Computed properties of Ti3W3CN5 (P3m1)

This crystal was modelled from Ti3Cr3CN5 (P3m1; itself made from TiN by substitution) by replacing Cr by Al, then replacing Al by W.

Structure relaxed by r2SCAN in the program VASP. Also run on that structure: the hybrid HSE06 (VASP). Relaxed separately: the machine-learned potential PET-OMat-S.

Computing times, on virtual CPUs of a shared Intel Xeon server
Method | k-points | One run
r2SCAN (VASP) | 12×12×2 | not given
r2SCAN (GPAW) | 12×12×2 | 3.4 min on 8 CPUs
OFR2 (VASP) | 12×12×2 | not given
r2SCAN+rVV10 (VASP) | 12×12×2 | not given
HSE06 (VASP) | 12×12×2 | not given
PET-OMat-S | n/a | under 1 s on 1 CPU
One run is the wall time to compute the 12-atom cell from scratch, at fixed geometry with those k-points, plus any analysis of its bands, orbitals and charges, which differs between methods. HSE06 (VASP) takes its exact exchange from every second k-point along each axis.

A machine-learned potential finds that this structure, once disturbed, distorts and gains at least 99 meV per atom. The formation energy's elemental references include diamond-cubic C. HSE06 tends to make a metal's bands too wide and its moments too large, so a GGA is often nearer to measurement. The density of states is a broadened average over interpolated bands, and can be 20% or more from the value at the Fermi level itself.

data_Ti3W3CN5
_symmetry_space_group_name_H-M 'P3m1'
_symmetry_Int_Tables_number 156
_cell_length_a 2.954
_cell_length_b 2.954
_cell_length_c 15.775
_cell_angle_alpha 90
_cell_angle_beta 90
_cell_angle_gamma 120
loop_
_atom_site_label
_atom_site_fract_x
_atom_site_fract_y
_atom_site_fract_z
C1 0.3333 0.6667 0.4041
N1 0.6667 0.3333 0.0874
N2 0 0 0.2451
N3 0.6667 0.3333 0.5795
N4 0 0 0.7557
N5 0.3333 0.6667 0.9311
Ti1 0 0 0.012
Ti2 0.3333 0.6667 0.165
Ti3 0.6667 0.3333 0.3272
W1 0 0 0.4805
W2 0.3333 0.6667 0.6647
W3 0.6667 0.3333 0.8477

Property | r2SCAN | HSE06 | PET-OMat-S
Formation energy (eV/atom) | −0.871 | n/a | −0.778
Volume per atom (Å³) | 9.93 | n/a | 10.04
Density of states within 0.4 eV of E_F (states/eV per atom) | 0.43 | 0.32 | n/a

It has no band gap in r2SCAN, and the states at the Fermi level are mainly W d and Ti d. It has none in HSE06 either.

At 0 K, PET-OMat-S finds it unstable, with imaginary vibration in a supercell of 48 atoms (down to 265i cm⁻¹).